Crystal record: Cd3Hg2STe4 (R3m)

The starting structure is that of CdTe (F-43m), with 1/5 of the Te replaced by S and 2/5 of the Cd replaced by Hg in one ordered arrangement.

Method
Our DFT code relaxed the cell in r2SCAN, with our DFT code's soft PAW datasets, plane waves to 500 eV, Gaussian smearing of 0.02 eV. That geometry also served for the hybrid HSE06 (our DFT code).

Computing times, on virtual CPUs of a shared AMD EPYC server
Method | k-points | One run
r2SCAN (our DFT code) | 7×7×7 | 2.2 min on 2 CPUs
HSE06 (our DFT code) | 4×4×4 | 75 s on 4 CPUs
r2SCAN50+SOC (our DFT code) | 4×4×4 | 10 min on 16 CPUs
One run is the wall time to compute the 10-atom cell from scratch, at fixed geometry with those k-points, plus any analysis of its bands, orbitals and charges, which differs between methods.

Spin-orbit coupling is left out of the properties listed below, though the crystal holds Hg and Te. The formation energy's elemental references include the S8 molecule. For the thermal conductivity, force constants were fitted to randomly displaced supercells, with k-meshes of their own, for the phonons' Boltzmann equation with three-phonon, four-phonon and isotope scattering. The crystal is perfect, ordered and at its 0 K volume, and conduction and scattering by electrons are left out. With r2SCAN or PBEsol, half of about 90 measured crystals came within a fifth and nine in ten within a factor of 2, not counting the softest and most anharmonic, for which no value is given. Heat that tunnels between modes is added, by Wigner's formula. Where a gap was too narrow for Born charges, long-range dipole forces are left out, which in tests changed a value by up to about 10%. A random alloy can conduct several times less than an ordered one, and tens of times less if its masses differ widely.

Structure
Trigonal, R3m (No. 160, hexagonal axes), with a = 4.550 Å, c = 55.678 Å
S 3a (0, 0, 0.9488)
Cd 3a (0, 0, 0.6050), 3a (0, 0, 0.8000), 3a (0, 0, 0.3976)
Te 3a (0, 0, 0.5538), 3a (0, 0, 0.1514), 3a (0, 0, 0.7491), 3a (0, 0, 0.3468)
Hg 3a (0, 0, 0.9952), 3a (0, 0, 0.2023)

Properties
Property | Method and value
Band gap (eV) | r2SCAN gives 0.20, HSE06 gives 0.59
Formation energy (eV/atom) | r2SCAN gives −0.426
Volume per atom (Å³) | r2SCAN gives 33.27
Mean lattice thermal conductivity at 300 K (W/(m K)) | r2SCAN gives 1.09

The r2SCAN gap is so narrow that the bands may be crossed or inverted. With a new fit of force constants to other supercells, with denser k-meshes, and a denser mesh of phonons, r2SCAN gives a mean lattice thermal conductivity at 300 K of 1.26 W/(m K). r2SCAN50 typically makes a semiconductor's gap 2.2 eV too wide. The hybrid r2SCAN50+SOC in our DFT code disagrees on the band gap, giving 2.37 eV. The machine-learned potential PET-OMAD-S+D3(BJ) disagrees on the formation energy, giving −0.217 eV/atom. mBJ in the program VASP has no result, as it failed a test of convergence.

Stability
At 0 K, r2SCAN finds no imaginary vibration at the zone centre, though the machine-learned potential PET-OMAD-S+D3(BJ) finds a vibration that is very soft or unstable.